Relaxed structures: Hg2Zn2SeTe3

One point defect at a time was put into Hg2Zn2SeTe3: Zn vacancy (site 2 of 4); Hg vacancy (site 4 of 4). The perfect cell has 32 atoms. Its lattice was held, and the atoms relaxed.

Hg2Zn2SeTe3 (Pm), relaxed in r2SCAN+D4:
{"group": "Pm", "cell": {"a": 7.601, "b": 4.385, "c": 14.603, "beta": 100.01}, "sites": [["Hg", "1a", 0.5133, 0, 0.5108], ["Hg", "1a", 0.7496, 0, 0.2289], ["Hg", "1a", 0.9951, 0, 0.9936], ["Hg", "1b", 0.239, 0.5, 0.2588], ["Se", "1a", 0.6691, 0, 0.0465], ["Se", "1b", 0.7048, 0.5, 0.5732], ["Te", "1a", 0.1759, 0, 0.5681], ["Te", "1a", 0.4492, 0, 0.3181], ["Te", "1a", 0.9319, 0, 0.7995], ["Te", "1b", 0.2061, 0.5, 0.0628], ["Te", "1b", 0.4421, 0.5, 0.8103], ["Te", "1b", 0.9237, 0.5, 0.3259], ["Zn", "1a", 0.2533, 0, 0.7518], ["Zn", "1b", 0.5104, 0.5, 0.9963], ["Zn", "1b", 0.749, 0.5, 0.743], ["Zn", "1b", 0.9876, 0.5, 0.5126]]}

A neutral Zn vacancy (site 2 of 4) in Hg2Zn2SeTe3 (Pm), 32-atom cell, relaxed in r2SCAN:
31
Lattice="0 -8.811 0 -7.6354 4.4055 -0.0006 2.544 4.4055 -14.4372" pbc="T T T"
Zn -1.069 2.203 -14.405
Se -0.154 0.036 -13.722
Te -3.737 2.203 -13.677
Se -0.154 4.369 -13.722
Te -3.463 6.608 -13.691
Hg 0.049 0.072 -11.157
Hg 0.049 4.334 -11.157
Hg -3.883 6.608 -10.992
Hg -3.884 2.203 -10.921
Te 1.165 -2.203 -9.782
Te -2.496 -0.002 -9.836
Te -2.496 4.408 -9.836
Te 1.241 2.203 -9.716
Zn 1.143 -2.203 -7.072
Zn 1.16 -6.608 -7.003
Hg -2.506 -4.407 -7.017
Hg -2.506 0.002 -7.017
Se -1.17 -2.203 -6.169
Te -5.215 0.008 -6.206
Se -1.165 2.203 -6.166
Te -5.215 4.398 -6.206
Zn -1.252 -2.203 -3.677
Zn -1.332 2.203 -3.674
Zn -5.03 -4.465 -3.518
Zn -5.03 0.06 -3.518
Te -0.003 -4.413 -2.859
Te -0.003 0.008 -2.859
Te -3.774 -2.203 -2.715
Te -3.77 2.203 -2.665
Hg -0.167 -4.221 0
Hg -0.167 -0.185 0

A neutral Zn vacancy (site 2 of 4) in Hg2Zn2SeTe3 (Pm), 32-atom cell, relaxed in PBEsol:
31
Lattice="0 -8.735 0 -7.574 4.3675 0 2.5247 4.3675 -14.3247" pbc="T T T"
Hg 2.367 0.18 -14.322
Zn -1.052 2.184 -14.285
Hg 2.367 4.188 -14.322
Se -0.156 0.013 -13.624
Te -3.704 2.184 -13.575
Se -0.156 4.354 -13.624
Te -3.406 6.551 -13.606
Hg 0.045 0.07 -11.069
Hg 0.045 4.298 -11.069
Hg -3.839 6.551 -10.917
Hg -3.851 2.184 -10.834
Te -2.473 -0.003 -9.763
Te -2.473 4.37 -9.763
Te 1.153 -2.184 -9.713
Te 1.239 2.184 -9.654
Zn 1.15 -6.551 -6.958
Hg -2.484 -4.369 -6.968
Zn 1.134 -2.184 -7.024
Hg -2.484 0.001 -6.968
Te -5.171 0.009 -6.152
Te -5.171 4.359 -6.152
Se -1.168 -2.184 -6.123
Se -1.167 2.184 -6.116
Zn -1.25 -2.184 -3.644
Zn -1.335 2.184 -3.637
Zn -4.989 -4.432 -3.486
Zn -4.989 0.064 -3.486
Te -0.005 -4.377 -2.834
Te -0.005 0.009 -2.834
Te -3.749 -2.184 -2.687
Te -3.745 2.184 -2.588

A neutral Zn vacancy (site 2 of 4) in Hg2Zn2SeTe3 (Pm), 32-atom cell, relaxed in r2SCAN+D4:
31
Lattice="0 -8.7692 0 -7.6009 4.3846 0.0014 2.5362 4.3846 -14.3809" pbc="T T T"
Hg 2.374 0.194 -14.371
Zn -1.063 2.192 -14.351
Hg 2.374 4.19 -14.371
Se -0.157 0.021 -13.684
Se -0.157 4.363 -13.684
Te -3.716 2.192 -13.626
Te -3.415 6.577 -13.644
Hg 0.051 0.067 -11.126
Hg 0.051 4.318 -11.126
Hg -3.871 6.577 -10.954
Hg -3.86 2.192 -10.876
Te -2.479 -0.005 -9.794
Te -2.479 4.39 -9.794
Te 1.162 -2.192 -9.744
Te 1.231 2.192 -9.68
Zn 1.157 -6.577 -6.978
Hg -2.494 -4.388 -6.987
Zn 1.139 -2.192 -7.048
Hg -2.494 0.003 -6.987
Te -5.191 0.009 -6.177
Te -5.191 4.376 -6.177
Se -1.163 -2.192 -6.144
Se -1.159 2.192 -6.135
Zn -1.247 -2.192 -3.662
Zn -1.328 2.192 -3.652
Zn -5.007 -4.447 -3.498
Zn -5.007 0.062 -3.498
Te -0.002 -4.392 -2.843
Te -0.002 0.007 -2.843
Te -3.757 -2.192 -2.705
Te -3.751 2.192 -2.631

A neutral Hg vacancy (site 4 of 4) in Hg2Zn2SeTe3 (Pm), 32-atom cell, relaxed in r2SCAN:
31
Lattice="0 -8.811 0 -7.6354 4.4055 -0.0006 2.544 4.4055 -14.4372" pbc="T T T"
Se -0.152 4.405 -13.659
Se -0.207 0 -13.555
Te -3.713 2.242 -13.546
Te -3.713 6.569 -13.546
Hg 0.162 -4.405 -10.958
Hg -3.904 -2.076 -10.697
Hg -3.904 2.076 -10.697
Te -2.122 0 -9.983
Te 1.098 -1.994 -9.802
Te 1.098 1.994 -9.802
Te -2.493 4.405 -9.837
Hg -2.513 0 -7.236
Zn 1.156 -2.215 -7.139
Zn 1.156 2.215 -7.139
Hg -2.469 -4.405 -7.023
Te -5.18 0 -6.271
Se -1.153 -2.183 -6.196
Se -1.153 2.183 -6.196
Te -5.202 4.405 -6.231
Zn -1.241 -2.202 -3.735
Zn -1.241 2.202 -3.735
Zn -5.063 -4.405 -3.569
Zn -5.052 0 -3.592
Te 0.007 -4.405 -2.868
Te -0.003 0 -2.853
Te -3.758 -2.199 -2.74
Te -3.758 2.199 -2.74
Zn -3.697 -6.513 -0.034
Hg -0.302 -4.405 -0.033
Zn -3.697 -2.298 -0.034
Hg -0.113 0 -0.017

A neutral Hg vacancy (site 4 of 4) in Hg2Zn2SeTe3 (Pm), 32-atom cell, relaxed in PBEsol:
31
Lattice="0 -8.735 0 -7.574 4.3675 0 2.5247 4.3675 -14.3247" pbc="T T T"
Se -0.15 4.367 -13.532
Se -0.197 0 -13.413
Te -3.684 2.221 -13.441
Te -3.684 6.514 -13.441
Hg 0.16 -4.367 -10.839
Hg -3.869 -2.054 -10.619
Hg -3.869 2.054 -10.619
Te -2.069 0 -9.918
Te -2.478 4.367 -9.76
Te 1.074 -1.939 -9.743
Te 1.074 1.939 -9.743
Hg -2.475 0 -7.184
Zn 1.149 -2.192 -7.101
Zn 1.149 2.192 -7.101
Hg -2.451 -4.367 -6.971
Se -1.149 -2.164 -6.154
Te -5.133 0 -6.239
Se -1.149 2.164 -6.154
Te -5.16 4.367 -6.18
Zn -1.237 -2.183 -3.703
Zn -1.237 2.183 -3.703
Zn -5.015 0 -3.577
Zn -5.022 -4.367 -3.537
Te 0.005 -4.367 -2.842
Te -0.005 0 -2.827
Te -3.73 -2.178 -2.712
Te -3.73 2.178 -2.712
Zn -3.661 -6.46 -0.023
Hg -0.293 -4.367 -0.03
Zn -3.661 -2.275 -0.023
Hg -0.122 0 -0.016

A neutral Hg vacancy (site 4 of 4) in Hg2Zn2SeTe3 (Pm), 32-atom cell, relaxed in r2SCAN+D4:
31
Lattice="0 -8.7692 0 -7.6009 4.3846 0.0014 2.5362 4.3846 -14.3809" pbc="T T T"
Se -0.148 4.385 -13.602
Se -0.202 0 -13.478
Te -3.69 2.234 -13.492
Te -3.69 6.535 -13.492
Hg 0.173 -4.385 -10.909
Hg -3.888 -2.063 -10.653
Hg -3.888 2.063 -10.653
Te -2.095 0 -9.955
Te 1.084 -1.965 -9.774
Te 1.084 1.965 -9.774
Te -2.479 4.385 -9.798
Hg -2.501 0 -7.215
Zn 1.151 -2.202 -7.12
Zn 1.151 2.202 -7.12
Hg -2.458 -4.385 -6.993
Te -5.158 0 -6.253
Se -1.148 -2.17 -6.173
Se -1.148 2.17 -6.173
Te -5.178 4.385 -6.204
Zn -1.235 -2.191 -3.718
Zn -1.235 2.191 -3.718
Zn -5.037 -4.385 -3.55
Zn -5.026 0 -3.578
Te 0.009 -4.385 -2.857
Te -0.001 0 -2.842
Te -3.738 -2.188 -2.723
Te -3.738 2.188 -2.723
Zn -3.675 -6.485 -0.024
Hg -0.304 -4.385 -0.032
Zn -3.675 -2.284 -0.024
Hg -0.11 0 -0.015
